Trigonal Sr3InNiO6 from first principles

The starting structure is Materials Project mp-884346.

Method
VASP relaxed the atoms and the lattice in PBE+U, with PBE PAW potentials (O, Ni_pv, Sr_sv, In_d), a 520 eV cutoff, Gaussian smearing of 0.05 eV, U = 6.2 eV on Ni d and 4×4×4 k-points along the computed cell's own vectors. r2SCAN was run once at that geometry, with no U, from the same starting spins. The spins are collinear and spin–orbit coupling is left out, so no moment has an orbital part. An atom's moment is the part within a sphere round it, so the atoms' moments needn't add up to the cell's. In a test, such moments on V to Ni lay typically 0.2 to 0.4 μB from measured ordered moments. In a test, a search of spin orders like the one below ended with antiparallel spins for three in four known antiferromagnets, and with parallel ones for seven in eight ferromagnets.

Computing times, on virtual CPUs of a shared server
Method | k-points | Work | Runs | Total CPU time
PBE+U (VASP) | 4×4×4 | 1 cell of 22 atoms, relaxed | 8 | 15 h
r2SCAN (VASP) | 4×4×4 | 1 cell of 22 atoms, fixed geometry | 1 | 52 min
A total includes any relaxation, mostly from another method's geometry, and further runs for band edges, spin states, other properties or references, whose cells and meshes can differ.

A machine-learned potential finds that the relaxed structure, once disturbed, distorts and gains about 6 meV per atom or more. In a metal, r2SCAN tends to overstate moments. The PBE+U formation energy is against the pure elements, each relaxed by the same method but with no U on Ni. It includes the fitted corrections of Wang et al. (2021) that the Materials Project uses: −0.687 eV for each O and −2.541 eV for each Ni. In a test on known compounds, such values lay typically 0.05 eV per atom from measured enthalpies, and over 0.18 in one case of ten. It doesn't show whether the crystal is stable against other compounds.

Structure
The crystal is trigonal, R-3c (No. 167, hexagonal axes), with a = 9.749 Å, c = 11.275 Å. These and the sites are of the conventional cell, and the computed one has 22 atoms.

Element | Site | Position | Spin moment in PBE+U (μB) | Spin moment in r2SCAN (μB)
O | 36f | 0.1764, 0.1523, 0.1127 | −0.07 | 0.00
Ni | 6b | 0, 0, 0 | 1.48 | 1.02
Sr | 18e | 0, 0.6288, 1/4 | 0.00 | 0.00
In | 6a | 0, 0, 1/4 | 0.00 | 0.00

Results
Net spin moment of the 22-atom cell: PBE+U gives 2.00 μB, r2SCAN gives 2.00 μB
Formation energy: PBE+U gives −2.413 eV/atom
Volume: PBE+U gives 14.06 Å³ per atom

In PBE+U the state given has parallel spins, and no gap or one of under 0.1 eV. Its spins started with sizes of 3 μB on Ni. The crystal was first relaxed from a start with parallel spins, and one other pattern of signs was then tried at that geometry. The first state is the one given. The other had antiparallel spins that cancel, and lay 16 meV per atom of Ni above it. An order that wasn't tried may lie lower. The relaxation kept the symmetry of the atoms and their starting spins. Any distortions of under 0.02 Å were then averaged out.